Relaxed structures: FePS3

Sheets with different numbers of (001) layers were taken from layered FePS3, stacked as in the bulk. Each sheet stands free in vacuum, and its atoms and in-plane lattice relaxed.

A sheet of FePS3 (C2/m), 1 layer, spin-polarized, relaxed in rev-vdW-DF2 (VASP):
10
Lattice="5.8629 0 0 -2.9314 5.0774 0 0 0 16.1191" pbc="T T F"
S 3.873 0 6.493
S 0.995 1.723 6.493
S -1.936 3.354 6.493
P 0 0 6.963
Fe 2.931 1.692 8.06
Fe 0 3.385 8.06
P 0 0 9.156
S 1.99 0 9.626
S -0.995 1.723 9.626
S 1.936 3.354 9.626

A sheet of FePS3 (C2/m), 2 layers, spin-polarized, relaxed in rev-vdW-DF2 (VASP):
20
Lattice="5.8387 0 0 -2.9193 5.0763 0 0 0 22.3949" pbc="T T F"
S 3.831 0 6.494
S 0.978 1.723 6.48
S 3.897 3.353 6.48
P 5.821 0 6.955
Fe 2.908 1.722 8.044
Fe -0.012 3.354 8.044
P 5.83 0 9.15
S 1.988 0 9.597
S 4.834 1.729 9.609
S 1.915 3.347 9.609
S 5.783 0 12.798
S 2.937 1.729 12.786
S 0.018 3.347 12.786
P 1.941 0 13.245
Fe -0.976 1.722 14.351
Fe 1.944 3.354 14.351
P 1.95 0 15.44
S 3.94 0 15.901
S 0.954 1.723 15.915
S 3.874 3.353 15.915
